Relaxed structures: CaNi2Si

In CaNi2Si, one Ni atom in 16 was replaced by Cu or Zn. All runs used one cell of 32 atoms, in which the atoms and the lattice relaxed.

CaNi2Si (P63/mmc), relaxed in PBEsol (VASP):
{"group": "P6_3/mmc", "cell": {"a": 3.954, "c": 9.715}, "sites": [["Ca", "2d", "1/3", "2/3", 0.75], ["Ni", "4f", "1/3", "2/3", 0.04], ["Si", "2a", 0, 0, 0]]}

Cu substituting for Ni in CaNi2Si (P63/mmc), 1 in 16, relaxed in PBEsol (VASP):
{"group": "P3m1", "cell": {"a": 7.92, "c": 9.721}, "sites": [["Ca", "1a", 0, 0, 0.751], ["Ca", "1b", "1/3", "2/3", 0.2516], ["Ca", "3d", 0.3392, 0.1696, 0.2476], ["Ca", "3d", 0.5002, 0.0004, 0.7503], ["Cu", "1a", 0, 0, 0.4529], ["Ni", "1a", 0, 0, 0.042], ["Ni", "1b", "1/3", "2/3", 0.5446], ["Ni", "1b", "1/3", "2/3", 0.9616], ["Ni", "3d", 0.3315, 0.1657, 0.5375], ["Ni", "3d", 0.333, 0.1665, 0.9598], ["Ni", "3d", 0.5001, 0.0001, 0.0393], ["Ni", "3d", 0.5001, 0.0002, 0.4603], ["Si", "1c", "2/3", "1/3", 0.4964], ["Si", "1c", "2/3", "1/3", 0.9988], ["Si", "3d", 0.1665, 0.333, 0.0006], ["Si", "3d", 0.1692, 0.3384, 0.5051]]}

Zn substituting for Ni in CaNi2Si (P63/mmc), 1 in 16, relaxed in PBEsol (VASP):
{"group": "P3m1", "cell": {"a": 7.931, "c": 9.749}, "sites": [["Ca", "1a", 0, 0, 0.7527], ["Ca", "1b", "1/3", "2/3", 0.2526], ["Ca", "3d", 0.3455, 0.1728, 0.2439], ["Ca", "3d", 0.5006, 0.0012, 0.7517], ["Ni", "1a", 0, 0, 0.0455], ["Ni", "1b", "1/3", "2/3", 0.549], ["Ni", "1b", "1/3", "2/3", 0.9636], ["Ni", "3d", 0.3279, 0.164, 0.5351], ["Ni", "3d", 0.3324, 0.1662, 0.9592], ["Ni", "3d", 0.5002, 0.0003, 0.0384], ["Ni", "3d", 0.5003, 0.0007, 0.4617], ["Si", "1c", "2/3", "1/3", 0.4942], ["Si", "1c", "2/3", "1/3", 0.9968], ["Si", "3d", 0.1662, 0.3325, 0.0011], ["Si", "3d", 0.1715, 0.3431, 0.5112], ["Zn", "1a", 0, 0, 0.4383]]}
